Relaxed structures: Ge3Si

A uniaxial stress strained Ge3Si along [001]. Positive strain is tensile. Indices refer to the conventional cell of the ordered crystal (Pmn21). On the hexagonal axes of the simpler crystal in which Si and Ge aren't told apart, [001] is of the type <10-10>. The atoms and the rest of the lattice relaxed, so that the only stress is the imposed one.

Ge3Si (Pmn21), -0.75% uniaxial strain along [001], relaxed in PBEsol (GPAW):
{"group": "Pmn2_1", "cell": {"a": 3.968, "b": 6.535, "c": 6.803}, "sites": [["Ge", "2a", 0, 0.1807, 0.6673], ["Ge", "2a", 0, 0.3109, 0.3296], ["Ge", "2a", 0, 0.6886, 0.336], ["Si", "2a", 0, 0.8109, 0.6671]]}

Ge3Si (Pmn21), +0.75% uniaxial strain along [001], relaxed in PBEsol (GPAW):
{"group": "Pmn2_1", "cell": {"a": 3.953, "b": 6.521, "c": 6.905}, "sites": [["Ge", "2a", 0, 0.1812, 0.6662], ["Ge", "2a", 0, 0.3106, 0.3306], ["Ge", "2a", 0, 0.6893, 0.337], ["Si", "2a", 0, 0.8104, 0.6662]]}

Ge3Si (Pmn21), +1.5% uniaxial strain along [001], relaxed in PBEsol (GPAW):
{"group": "Pmn2_1", "cell": {"a": 3.946, "b": 6.515, "c": 6.957}, "sites": [["Ge", "2a", 0, 0.1814, 0.6657], ["Ge", "2a", 0, 0.3104, 0.3311], ["Ge", "2a", 0, 0.6896, 0.3375], ["Si", "2a", 0, 0.8101, 0.6658]]}

Ge3Si (Pmn21), +1.5% uniaxial strain along [001], other dimensions held, relaxed in PBEsol (GPAW):
{"group": "Pmn2_1", "cell": {"a": 3.96, "b": 6.526, "c": 6.957}, "sites": [["Ge", "2a", 0, 0.1814, 0.6659], ["Ge", "2a", 0, 0.3104, 0.3309], ["Ge", "2a", 0, 0.6896, 0.3373], ["Si", "2a", 0, 0.8101, 0.6659]]}
